LaAu2SbAs (P4/nmm)

LaAu2SbAs was modelled from LaPd2SbP (P4/nmm) by replacing P by As, then replacing Pd by Au.

Structure relaxed by r2SCAN in our DFT code. Relaxed separately: the hybrid HSE06 (our DFT code), PBEsol (our DFT code) and the machine-learned potential PET-OMat-S.

Computing times, on virtual CPUs of a shared AMD EPYC server
Method | k-points | One run
r2SCAN (our DFT code) | 7×7×3 | 74 s on 1 CPU
r2SCAN (VASP) | 7×7×3 | not given
PBEsol (our DFT code) | 7×7×3 | 49 s on 1 CPU
TASK (VASP) | 7×7×3 | not given
r2SCAN+SOC (our DFT code) | 7×7×3 | 1.8 min on 2 CPUs
HSE06 (our DFT code) | 7×7×3 | 2.1 min on 8 CPUs
HSE12s (our DFT code) | 7×7×3 | 1.7 min on 8 CPUs
PET-OMat-S | n/a | under 1 s on 1 CPU
One run is the wall time to compute the 10-atom cell from scratch, at fixed geometry with those k-points, plus any analysis of its bands, orbitals and charges, which differs between methods.

A machine-learned potential finds that this structure, once disturbed, distorts and gains at least 26 meV per atom. HSE06 tends to make a metal's bands too wide and its moments too large, so a GGA is often nearer to measurement. The density of states is a broadened average over interpolated bands, and can be 20% or more from the value at the Fermi level itself.

Formation energy (eV/atom): r2SCAN gives −0.640, HSE06 gives −0.638, PBEsol gives −0.590, PET-OMat-S gives −0.575
Volume per atom (Å³): r2SCAN gives 23.62, HSE06 gives 23.51, PBEsol gives 22.91, PET-OMat-S gives 24.04
Density of states at E_F (states/eV per atom): r2SCAN gives 0.32, HSE06 gives 0.21, PBEsol gives 0.32
Highest phonon at Γ (cm⁻¹): PBEsol gives 191, PET-OMat-S gives 177

It has no band gap in r2SCAN. It has none in HSE06 or HSE12s either.

At 0 K, PBEsol finds it unstable, with imaginary vibration at the zone centre (down to 55i cm⁻¹).

The crystal is tetragonal (P4/nmm). Its primitive cell in POSCAR format:
LaAu2SbAs
1.0
4.8235 0 0
0 4.8235 0
0 0 10.1502
As Au Sb La
2 4 2 2
Direct
0 0 0.5
0.5 0.5 0.5
0 0 0
0.5 0.5 0
0.5 0 0.605
0 0.5 0.395
0.5 0 0.865
0 0.5 0.135
0.5 0 0.2662
0 0.5 0.7338